Relaxed structures: La2Al2Ge

In La2Al2Ge, every Al atom was replaced by Cd, In or Sn. Each began in the structure of La2Al2Ge, and the atoms and the lattice relaxed within its symmetry.

La2Al2Ge (Cmcm), relaxed in r2SCAN (VASP):
{"group": "Cmcm", "cell": {"a": 4.162, "b": 26.988, "c": 4.6}, "sites": [["Al", "4c", 0, 0.381, 0.75], ["Al", "4c", 0, 0.4767, 0.75], ["Ge", "4c", 0, 0.1746, 0.25], ["La", "4c", 0, 0.075, 0.75], ["La", "4c", 0, 0.2959, 0.25]]}

La2Al2Ge (Cmcm), relaxed in PBEsol (VASP):
{"group": "Cmcm", "cell": {"a": 4.098, "b": 26.879, "c": 4.526}, "sites": [["Al", "4c", 0, 0.381, 0.75], ["Al", "4c", 0, 0.4767, 0.75], ["Ge", "4c", 0, 0.1747, 0.25], ["La", "4c", 0, 0.0756, 0.75], ["La", "4c", 0, 0.2947, 0.25]]}

La2Cd2Ge (Cmcm), unstable to distortion according to a learned potential, relaxed in PBEsol (VASP):
{"group": "Cmcm", "cell": {"a": 4.24, "b": 28.288, "c": 4.544}, "sites": [["Cd", "4c", 0, 0.3769, 0.75], ["Cd", "4c", 0, 0.474, 0.75], ["Ge", "4c", 0, 0.1811, 0.25], ["La", "4c", 0, 0.0802, 0.75], ["La", "4c", 0, 0.2929, 0.25]]}

La2In2Ge (Cmcm), unstable to distortion according to a learned potential, relaxed in PBEsol (VASP):
{"group": "Cmcm", "cell": {"a": 4.181, "b": 28.087, "c": 4.713}, "sites": [["Ge", "4c", 0, 0.1842, 0.25], ["In", "4c", 0, 0.3768, 0.75], ["In", "4c", 0, 0.4752, 0.75], ["La", "4c", 0, 0.0782, 0.75], ["La", "4c", 0, 0.2948, 0.25]]}

La2Sn2Ge (Cmcm), relaxed in PBEsol (VASP):
{"group": "Cmcm", "cell": {"a": 4.19, "b": 29.627, "c": 4.547}, "sites": [["Ge", "4c", 0, 0.189, 0.25], ["La", "4c", 0, 0.0771, 0.75], ["La", "4c", 0, 0.2941, 0.25], ["Sn", "4c", 0, 0.373, 0.75], ["Sn", "4c", 0, 0.4713, 0.75]]}

La2In2Ge (Cmcm), held on the lattice of La2Al2Ge, relaxed in r2SCAN (VASP):
{"group": "Cmcm", "cell": {"a": 4.163, "b": 26.987, "c": 4.6}, "sites": [["Ge", "4c", 0, 0.1826, 0.25], ["In", "4c", 0, 0.377, 0.75], ["In", "4c", 0, 0.4757, 0.75], ["La", "4c", 0, 0.0781, 0.75], ["La", "4c", 0, 0.2942, 0.25]]}

La2In2Ge (Cmcm), held on the lattice of La2Al2Ge, relaxed in PBEsol (VASP):
{"group": "Cmcm", "cell": {"a": 4.098, "b": 26.879, "c": 4.526}, "sites": [["Ge", "4c", 0, 0.1825, 0.25], ["In", "4c", 0, 0.3771, 0.75], ["In", "4c", 0, 0.4755, 0.75], ["La", "4c", 0, 0.0785, 0.75], ["La", "4c", 0, 0.2935, 0.25]]}
